Relaxed structures: SnPS3

In SnPS3, one P atom in 8 was replaced by C or Se. All runs used one cell of 40 atoms, in which the atoms and the lattice relaxed.

SnPS3 (P21/c), relaxed in r2SCAN:
{"group": "P2_1/c", "cell": {"a": 6.572, "b": 7.651, "c": 11.514, "beta": 123.78}, "sites": [["P", "4e", 0.1243, 0.6051, 0.0711], ["S", "4e", 0.0972, 0.2022, 0.9401], ["S", "4e", 0.2987, 0.6874, 0.9793], ["S", "4e", 0.3537, 0.0008, 0.7623], ["Sn", "4e", 0.2403, 0.1486, 0.2836]]}

SnPS3 (P21/c), relaxed in PBEsol:
{"group": "P2_1/c", "cell": {"a": 6.494, "b": 7.42, "c": 11.073, "beta": 124.58}, "sites": [["P", "4e", 0.1321, 0.6087, 0.0688], ["S", "4e", 0.0931, 0.1943, 0.9398], ["S", "4e", 0.2913, 0.6904, 0.9635], ["S", "4e", 0.3787, 0.0024, 0.7686], ["Sn", "4e", 0.222, 0.1281, 0.2603]]}

C substituting for P in SnPS3 (P21/c), 1 in 8, relaxed in r2SCAN:
40
Lattice="6.5035 7.5317 -0.0226 -6.5417 7.5655 0.0237 -6.3159 0.0164 9.5141" pbc="T T T"
S -2.099 12.69 0.227
S -2.037 5.31 0.29
S -1.077 9.052 0.473
P 0.398 10.455 0.626
S -1.074 1.56 0.732
P 0.336 2.987 0.731
Sn -2.924 10.297 2.014
Sn -0.424 6.36 2.291
S 2.739 7.494 2.315
S -3.917 7.598 2.307
Sn -3.229 2.59 2.38
S 0.708 3.858 2.527
S 0.66 11.231 2.467
Sn -6.83 6.788 2.899
S -2.193 5.24 4.072
P -3.559 6.736 4.101
P 3.04 6.865 4.215
S -2.177 12.901 4.324
S -1.091 9.008 4.534
S -7.742 8.877 4.557
S -5.266 6.1 5.025
S 1.331 6.21 5.132
S -3.978 2.115 5.18
C -9.33 8.305 5.302
S -4.205 9.752 5.427
P -2.775 8.324 5.465
Sn 0.552 8.512 6.614
Sn -6.296 8.621 6.87
S -9.121 7.737 7.026
S -6.997 11.339 6.988
S -6.994 3.815 7.074
Sn -3.415 12.663 7.128
S -2.354 7.451 7.241
Sn -3.364 4.824 7.472
P -6.665 12.126 8.832
P -6.682 4.614 8.871
S -5.34 13.638 8.908
S -5.247 6.059 8.988
S -4.261 2.336 9.343
S -4.184 9.835 9.338

C substituting for P in SnPS3 (P21/c), 1 in 8, relaxed in PBEsol:
40
Lattice="6.3994 7.2862 -0.0432 -6.441 7.3223 0.0294 -6.2374 0.0082 9.145" pbc="T T T"
S -2.104 5.143 0.301
S -2.15 12.356 0.29
S -1.047 8.697 0.491
S -1.036 1.422 0.596
P 0.386 2.853 0.648
P 0.413 10.125 0.589
S -3.924 7.347 2.126
S 2.593 7.308 2.133
Sn -2.928 10.04 2.199
Sn -0.199 6.392 2.296
Sn -2.998 2.671 2.407
S 0.709 10.94 2.418
S 0.761 3.677 2.469
Sn -6.735 6.523 2.531
P -3.561 6.504 3.936
S -2.136 5.054 3.991
P 2.933 6.615 4.018
S -2.165 12.406 4.089
S -1.026 8.731 4.23
S -7.649 8.604 4.314
S -5.255 5.878 4.885
S 1.21 5.949 4.903
S -3.953 2.069 5.048
C -9.186 8.035 5.129
S -4.145 9.532 5.135
P -2.711 8.103 5.211
Sn 0.511 8.171 6.609
S -6.965 3.662 6.708
S -7.036 10.956 6.668
S -8.919 7.405 6.811
Sn -6.214 8.221 6.76
Sn -3.332 4.518 6.948
Sn -3.31 11.992 6.9
S -2.308 7.24 6.996
P -6.651 4.493 8.522
P -6.672 11.771 8.5
S -5.214 5.932 8.61
S -5.272 13.236 8.569
S -4.148 2.24 8.841
S -4.142 9.522 8.801

Se substituting for P in SnPS3 (P21/c), 1 in 8, spin-polarized, relaxed in r2SCAN (doubtful: the cells may differ in a second way, such as a distortion that only some of them made, so their differences needn't come from the stated change):
40
Lattice="6.5773 7.5795 -0.1044 -6.7718 7.7495 -0.0078 -6.497 0.0138 9.8813" pbc="T T T"
S -2.238 12.813 0.366
S -2.148 5.212 0.459
S -1.141 1.571 0.585
P 0.338 2.957 0.705
S -1.181 9.195 0.665
P 0.269 10.628 0.668
Sn -3.091 10.624 1.888
Sn -2.977 3 1.975
Sn -6.726 6.571 2.011
Sn -0.138 6.483 2.108
S -3.989 7.507 2.39
S 0.582 11.558 2.446
S 0.583 3.807 2.526
S 2.64 7.441 2.52
P -3.711 6.889 4.277
P -3.882 14.404 4.314
S -2.341 5.409 4.522
S -2.465 13.005 4.516
S -1.289 9.302 4.669
S -7.724 9.171 4.842
S -5.422 6.297 5.263
S -4.501 9.964 5.298
S -4.679 2.652 5.362
S 1.27 6.185 5.418
P -2.994 8.599 5.539
Se -9.546 8.615 5.893
Sn -3.709 4.739 6.741
Sn 0.153 8.99 6.842
Sn -6.141 8.669 6.925
Sn -3.599 12.577 6.953
S -7.22 4.074 7.429
S -2.772 7.869 7.37
S -7.38 11.439 7.383
S -9.084 7.402 7.666
P -7.081 12.217 9.194
P -6.939 4.66 9.339
S -5.751 13.755 9.303
S -5.6 6.159 9.547
S -4.457 2.282 9.725
S -4.519 9.913 9.732

Se substituting for P in SnPS3 (P21/c), 1 in 8, spin-polarized, relaxed in PBEsol:
40
Lattice="6.4914 7.4578 -0.0256 -6.5817 7.5364 -0.029 -6.2942 0.0035 9.1249" pbc="T T T"
S -2.183 12.629 0.39
S -2.116 5.135 0.451
S -1.024 1.469 0.556
P 0.42 2.896 0.632
S -1.052 8.969 0.581
P 0.388 10.419 0.611
Sn -6.726 6.596 2.008
Sn -3.027 10.343 2.017
Sn -0.138 6.51 2.054
S -3.953 7.493 2.055
S 2.633 7.488 2.205
Sn -3.019 2.855 2.306
S 0.748 3.752 2.445
S 0.743 11.334 2.4
P -3.627 6.73 3.898
S -2.222 5.249 4.02
P 2.895 6.616 4.004
S -2.268 12.736 4.071
S -1.076 8.983 4.22
S -7.502 8.982 4.255
S -4.438 2.527 4.897
S -5.3 6.121 4.908
S 1.235 6.074 5.012
S -4.232 9.769 5.027
P -2.775 8.352 5.144
Se -9.247 8.421 5.459
Sn -3.469 4.579 6.454
Sn 0.243 8.561 6.582
S -7.101 3.808 6.691
Sn -6.017 8.432 6.674
S -7.196 11.151 6.668
Sn -3.398 12.206 6.704
S -2.446 7.52 6.95
S -8.657 7.101 7.222
P -6.746 4.548 8.547
P -6.839 12.005 8.471
S -5.475 13.516 8.51
S -5.344 6.017 8.642
S -4.165 2.304 8.822
S -4.218 9.761 8.841
